Crystal record: InAsO4 (C2221)

InAsO4 was derived from GaAsO4 (C2221) by replacing Ga by In.

Method
Structure relaxed by r2SCAN in the program VASP. Relaxed separately: the hybrid SCAN0 (VASP) and PBEsol (VASP).

Computing times, on virtual CPUs of a shared Intel Xeon server
Method | k-points | One run
r2SCAN (VASP) | 5×5×3 | 4.1 min on 1 CPU
PBEsol (VASP) | 5×5×3 | 1.7 min on 1 CPU
MS2 (VASP) | 5×5×3 | 4.7 min on 1 CPU
SCAN0 (VASP) | 3×3×2 | 5 min on 16 CPUs
One run is the wall time to compute the 12-atom cell from scratch, at fixed geometry with those k-points, plus any analysis of its bands, orbitals and charges, which differs between methods. Semilocal runs correct the energies, forces and stresses of SCAN0 (VASP) for a coarse k-mesh, and a single run's time leaves them out.

The cell's proportions changed by 29% as it relaxed. The SCAN0 k-mesh misses a band edge, which was reached by a step of 0.11 eV along the r2SCAN bands. SCAN0 is a global hybrid on the meta-GGA SCAN. SCAN0 typically makes a semiconductor's gap 0.7 eV too wide.

Structure
The crystal is orthorhombic (C2221). Its primitive cell in extended XYZ format, in Å:
12
Lattice="3.7 -2.9712 0 3.7 2.9712 0 0 0 7.9833" pbc="T T T"
O 3.687 -1.534 4.519
O 3.713 1.534 0.528
O 3.687 1.534 3.464
O 3.713 -1.534 7.455
O 5.11 0.269 6.128
O 2.29 -0.269 2.136
O 5.11 -0.269 1.855
O 2.29 0.269 5.847
In 1.412 0 3.992
In 5.988 0 0
As 3.7 -0.665 5.987
As 3.7 0.665 1.996

Stability
At 0 K, PBEsol finds no imaginary vibration at the zone centre, though the machine-learned potential SevenNet-l3i5+D3(BJ) finds a vibration that is very soft or unstable.

Properties
Band gap (eV): r2SCAN gives 2.96, SCAN0 gives 5.45, PBEsol gives 2.29
Formation energy (eV/atom): r2SCAN gives −1.505, PBEsol gives −1.367
Volume per atom (Å³): r2SCAN gives 14.63, SCAN0 gives 14.59, PBEsol gives 14.81
Mean static permittivity: PBEsol gives 7.7

In r2SCAN the gap is indirect; the valence edge is mainly O p; the conduction edge is mainly In s and O p. Local-orbital LDA in the program SIESTA disagrees on the volume per atom, giving 13.35 Å³. SCAN+rVV10 in the program VASP has no result, as its relaxation didn't settle in 14 steps. The hybrid HSE06 in the program VASP has no result, as it relaxes the crystal to another structure.